Relaxed structures: Cs2SnI6

A uniaxial stress strained Cs2SnI6 along [111]. Positive strain is tensile. The atoms and the rest of the lattice relaxed, so that the only stress is the imposed one.

Cs2SnI6 (Fm-3m), -0.75% uniaxial strain along [111], relaxed in PBE (VASP):
{"group": "R-3m", "cell": {"a": 8.534, "c": 20.71}, "sites": [["Cs", "6c", 0, 0, 0.2504], ["I", "18h", 0.0116, 0.5058, 0.7477], ["Sn", "3a", 0, 0, 0]]}

Cs2SnI6 (Fm-3m), -1.5% uniaxial strain along [111], relaxed in PBE (VASP):
{"group": "R-3m", "cell": {"a": 8.551, "c": 20.554}, "sites": [["Cs", "6c", 0, 0, 0.2508], ["I", "18h", 0.0122, 0.5061, 0.7482], ["Sn", "3a", 0, 0, 0]]}

Cs2SnI6 (Fm-3m), -2.25% uniaxial strain along [111], relaxed in PBE (VASP):
{"group": "R-3m", "cell": {"a": 8.569, "c": 20.397}, "sites": [["Cs", "6c", 0, 0, 0.2513], ["I", "18h", 0.0127, 0.5064, 0.7487], ["Sn", "3a", 0, 0, 0]]}

Cs2SnI6 (Fm-3m), -2.25% uniaxial strain along [111], other dimensions held, relaxed in PBE (VASP):
{"group": "R-3m", "cell": {"a": 8.519, "c": 20.397}, "sites": [["Cs", "6c", 0, 0, 0.251], ["I", "18h", 0.0111, 0.5055, 0.7487], ["Sn", "3a", 0, 0, 0]]}
